SnC2Si2 (Cm)

This crystal was modelled from SnGe2Si2 (Cm; itself made from Si by substitution) by replacing Ge by C.

The geometry is from r2SCAN (VASP, 520 eV cutoff) under symmetry constraints. Values from PBEsol (VASP) and the machine-learned potential MACE-MPA-0 follow a separate relaxation.

Computing times, on virtual CPUs of a shared server
Method | k-points | One run
r2SCAN (VASP) | 8×6×8 | not given
r2SCAN (GPAW) | 8×6×8 | 11 min on 8 CPUs
PBEsol (VASP) | 8×6×8 | not given
MS2 (VASP) | 8×6×8 | not given
MACE-MPA-0 | n/a | under 1 s on 1 CPU
One run is the wall time to compute the 10-atom cell from scratch, at fixed geometry with those k-points, plus any analysis of its bands, orbitals and charges, which differs between methods.

An atom moved by 1.1 Å as the cell relaxed, so its bonds may not be those that it was built with. The cell's proportions changed by 41% as it relaxed. The density of states is a broadened average over interpolated bands, and can be 20% or more from the value at the Fermi level itself. The formation energy's elemental references include diamond-cubic C.

The crystal is monoclinic (Cm). Its primitive cell in JSON:
{"lattice_angstrom": [[0.0, 2.9037, 0.0], [-1.0548, 0.0, 4.8235], [10.0916, -1.4518, 0.8447]], "species": ["Si", "Si", "Si", "Si", "C", "C", "C", "C", "Sn", "Sn"], "fractional": [[0.312, 0.5138, 0.624], [0.716, 0.0939, 0.432], [0.2122, 0.7133, 0.4244], [0.1127, 0.4059, 0.2253], [0.8487, 0.0313, 0.6975], [0.3474, 0.882, 0.6949], [0.8088, 0.2783, 0.6177], [0.6321, 0.1988, 0.2642], [0.5446, 0.8456, 0.0891], [0.9655, 0.2872, 0.9309]]}

Property | r2SCAN | PBEsol | MACE-MPA-0
Formation energy (eV/atom) | 0.562 | 0.493 | 0.426
Volume per atom (Å³) | 14.39 | 14.15 | 14.48
Density of states within 0.4 eV of E_F (states/eV per atom) | 0.21 | 0.22 | n/a

It has no band gap in r2SCAN, and the states at the Fermi level are mainly C p, Sn p and Si p.

At 0 K, MACE-MPA-0 finds it unstable, with imaginary vibration in a supercell of 80 atoms (down to 34i cm⁻¹). In r2SCAN it is unstable against its elements.